Mg4SeSTe2 (Ama2)

This crystal was modelled from Mg2SeTe (I-42d) by replacing 50% of the Se by S in an ordered pattern, then rearranging the S and Te atoms into a pattern of space group C2.

How was it computed?
We optimised the atoms and lattice with plane-wave HSE06 in VASP, keeping the symmetry. We then ran G0W0@HSE06 (VASP) on the result.

Computing times, on virtual CPUs of a shared Intel Xeon server
Method | k-points | One run
HSE06 (VASP) | 2×2×2 | 4.4 min on 2 CPUs
r2SCAN (VASP) | 4×4×3 | 3.9 min on 2 CPUs
mTASK (VASP) | 4×4×3 | 5.3 min on 1 CPU
DD-RSH-CAM (VASP) | 2×2×2 | 3.4 min on 2 CPUs
G0W0@HSE06 (VASP) | 2×2×1 | 19 min on 16 CPUs
evGW@r2SCAN (VASP) | 2×2×1 | 19 min on 16 CPUs
One run is the wall time to compute the 16-atom cell from scratch, at fixed geometry with those k-points, plus any analysis of its bands, orbitals and charges, which differs between methods. One run of DD-RSH-CAM (VASP) leaves out the run for its permittivity. Semilocal runs correct the energies, forces and stresses of HSE06 (VASP) for a coarse k-mesh, and a single run's time leaves them out.

The G0W0@HSE06 gap is rough, as its basis and k-mesh aren't fully converged. Spin-orbit coupling is left out of the properties listed below, though the crystal holds Te. The formation energy's elemental references include the S8 molecule. The HSE06 k-mesh is coarse, which can put its gap about 0.05 eV off.

Where are the atoms?
The crystal is orthorhombic (Ama2). Its primitive cell in extended XYZ format, in Å:
16
Lattice="-3.0704 3.0704 -6.112 3.0704 -3.0704 -6.112 -6.1202 -6.1202 0" pbc="T T T"
Mg -4.547 -4.795 -7.682
Mg -1.735 -1.487 -1.57
Mg -4.675 -1.446 -4.429
Mg 1.449 -1.449 -4.67
Mg -4.633 -4.386 -1.57
Mg -1.325 -1.573 -7.682
Mg -1.456 1.456 -4.429
Mg -1.438 -4.682 -4.67
S -6.125 -3.055 -3.065
S -3.065 0.005 -3.065
Te -3.065 0.005 -9.133
Te -6.125 -3.055 -9.133
Te -3.049 3.049 -6.114
Te -3.082 -3.038 -6.114
Se -0.026 0.026 -6.12
Se -6.104 -0.016 -6.12

What is known of its stability?
At 0 K, the machine-learned potential PET-MAD-S 1.6 finds no imaginary vibration at the zone centre. In HSE06 another ordering, of space group C2, lies 20 meV/atom lower.

What does the calculation predict?
Band gap (eV): HSE06 gives 2.67, G0W0@HSE06 gives 3.43
Formation energy (eV/atom): HSE06 gives −1.216
Volume per atom (Å³): HSE06 gives 28.71

In HSE06 the gap is direct in this ordered cell; the valence edge is mainly Te p; the conduction edge is mainly Mg s, S s and Te s. evGW@r2SCAN tends to overestimate gaps. The self-consistent evGW@r2SCAN in the program VASP gives a band gap of 3.67 eV. mTASK in the program VASP disagrees on the band gap, giving 4.52 eV. PBEsol in the program VASP disagrees on the band gap, giving 1.71 eV.